Relaxed structures: Ta4CuGa

One point defect at a time was put into Ta4CuGa: Ta-on-Cu antisite; Cu-on-Ga antisite; O interstitial. The perfect cell has 24 atoms. Its lattice was held, and the atoms relaxed.

A neutral Ta-on-Cu antisite in Ta4CuGa (P4/mcc), 24-atom cell, relaxed in r2SCAN:
{"group": "I422", "cell": {"a": 8.856, "c": 10.003}, "sites": [["Cu", "2b", 0, 0, 0.5], ["Cu", "4e", 0, 0, 0.2533], ["Ga", "4c", 0, 0.5, 0], ["Ga", "4d", 0, 0.5, 0.25], ["Ta", "2a", 0, 0, 0], ["Ta", "16k", 0.0902, 0.2443, 0.6226], ["Ta", "16k", 0.0988, 0.2534, 0.1318]]}

A neutral Ta-on-Cu antisite in Ta4CuGa (P4/mcc), 24-atom cell, relaxed in PBEsol:
{"group": "I422", "cell": {"a": 8.81, "c": 9.944}, "sites": [["Cu", "2b", 0, 0, 0.5], ["Cu", "4e", 0, 0, 0.2536], ["Ga", "4c", 0, 0.5, 0], ["Ga", "4d", 0, 0.5, 0.25], ["Ta", "2a", 0, 0, 0], ["Ta", "16k", 0.0907, 0.2441, 0.6225], ["Ta", "16k", 0.0988, 0.2527, 0.1318]]}

A neutral Cu-on-Ga antisite in Ta4CuGa (P4/mcc), 24-atom cell, relaxed in r2SCAN:
{"group": "I422", "cell": {"a": 8.856, "c": 10.003}, "sites": [["Cu", "2b", 0, 0, 0.5], ["Cu", "4c", 0, 0.5, 0], ["Cu", "4d", 0, 0.5, 0.25], ["Ga", "2a", 0, 0, 0], ["Ga", "4e", 0, 0, 0.254], ["Ta", "16k", 0.0937, 0.2534, 0.3774], ["Ta", "16k", 0.0948, 0.2557, 0.8749]]}

A neutral Cu-on-Ga antisite in Ta4CuGa (P4/mcc), 24-atom cell, relaxed in PBEsol:
{"group": "I422", "cell": {"a": 8.81, "c": 9.944}, "sites": [["Cu", "2b", 0, 0, 0.5], ["Cu", "4c", 0, 0.5, 0], ["Cu", "4d", 0, 0.5, 0.25], ["Ga", "2a", 0, 0, 0], ["Ga", "4e", 0, 0, 0.2541], ["Ta", "16k", 0.0939, 0.2534, 0.3774], ["Ta", "16k", 0.0951, 0.2556, 0.8748]]}

A neutral O interstitial in Ta4CuGa (P4/mcc), 24-atom cell, relaxed in r2SCAN:
25
Lattice="0 -6.2618 -5.0015 -6.2618 0 -5.0015 6.2618 0 -5.0015" pbc="T T T"
Ta 2.11 -5.31 -12.494
Ta -1.011 -4.222 -12.503
Cu 0.008 -6.24 -11.229
Ta 0.952 -4.131 -10.006
Ta -0.928 -2.106 -9.985
Ta 4.112 -5.36 -9.944
Ta -2.095 -5.31 -9.924
Ga 3.138 -3.08 -8.756
Cu 0.047 -0.014 -8.76
Ga -3.131 -3.122 -8.747
Ta 2.091 -5.17 -7.502
Ta -0.931 -4.161 -7.513
Ta 0.951 -2.126 -7.47
Ta -2.002 -0.933 -7.457
O -4.019 -0.873 -7.109
Cu -0.057 -6.228 -6.219
Ga -3.074 -3.226 -6.224
Ga 3.168 -3.125 -6.228
Ta 2.105 -0.939 -5.133
Ta 0.953 -4.136 -5.004
Ta -0.94 -2.107 -5.004
Ta -4.13 -0.927 -5.033
Cu 0.024 -0.022 -3.752
Ta 0.806 -2.246 -2.497
Ta -2.104 -0.921 -2.48

A neutral O interstitial in Ta4CuGa (P4/mcc), 24-atom cell, relaxed in PBEsol:
25
Lattice="0 -6.2299 -4.9719 -6.2299 0 -4.9719 6.2299 0 -4.9719" pbc="T T T"
Ta 2.103 -5.288 -12.421
Ta -1.007 -4.204 -12.426
Cu 0.013 -6.21 -11.16
Ta -2.086 -5.285 -9.871
Ta 4.095 -5.334 -9.889
Ta 0.943 -4.106 -9.944
Ta -0.921 -2.095 -9.926
Ga -3.115 -3.106 -8.692
Ga 3.124 -3.066 -8.704
Cu 0.048 -0.012 -8.708
Ta 2.079 -5.143 -7.456
Ta -0.926 -4.134 -7.469
Ta 0.947 -2.115 -7.428
Ta -1.989 -0.927 -7.415
O -3.994 -0.878 -7.08
Cu -0.052 -6.199 -6.187
Ga -3.064 -3.205 -6.188
Ga 3.15 -3.105 -6.189
Ta 2.095 -0.933 -5.088
Ta 0.946 -4.113 -4.973
Ta -0.932 -2.096 -4.974
Ta -4.109 -0.921 -5.004
Cu 0.023 -0.018 -3.725
Ta 0.793 -2.239 -2.485
Ta -2.098 -0.914 -2.467
